Relaxed structures: SiO2

Biaxial strain was applied to SiO2 in the (11-20) plane. Positive strain is tensile. The atoms and the rest of the lattice relaxed, so that the only stress is the imposed one.

SiO2 (P6422), -1.2% biaxial strain in the (11-20) plane, relaxed in PBEsol:
{"group": "C222", "cell": {"a": 5.144, "b": 8.693, "c": 5.492}, "sites": [["O", "4h", 0, 0.2073, 0.5], ["O", "8l", 0.1892, 0.3974, 0.8322], ["Si", "2b", 0, 0.5, 0], ["Si", "4k", 0.25, 0.25, 0.6642]]}

SiO2 (P6422), -2.4% biaxial strain in the (11-20) plane, relaxed in PBEsol:
{"group": "C222", "cell": {"a": 5.208, "b": 8.588, "c": 5.426}, "sites": [["O", "4h", 0, 0.2066, 0.5], ["O", "8l", 0.1898, 0.3987, 0.8308], ["Si", "2b", 0, 0.5, 0], ["Si", "4k", 0.25, 0.25, 0.6615]]}

SiO2 (P6422), -3.6% biaxial strain in the (11-20) plane, relaxed in PBEsol:
{"group": "C222", "cell": {"a": 5.274, "b": 8.482, "c": 5.359}, "sites": [["O", "4h", 0, 0.2057, 0.5], ["O", "8l", 0.1902, 0.4002, 0.8289], ["Si", "2b", 0, 0.5, 0], ["Si", "4k", 0.25, 0.25, 0.6584]]}

SiO2 (P6422), -3.6% biaxial strain in the (11-20) plane, other dimensions held, relaxed in PBEsol:
{"group": "C222", "cell": {"a": 5.08, "b": 8.482, "c": 5.359}, "sites": [["O", "4h", 0, 0.2022, 0.5], ["O", "8l", 0.1966, 0.4008, 0.831], ["Si", "2b", 0, 0.5, 0], ["Si", "4k", 0.25, 0.25, 0.6626]]}
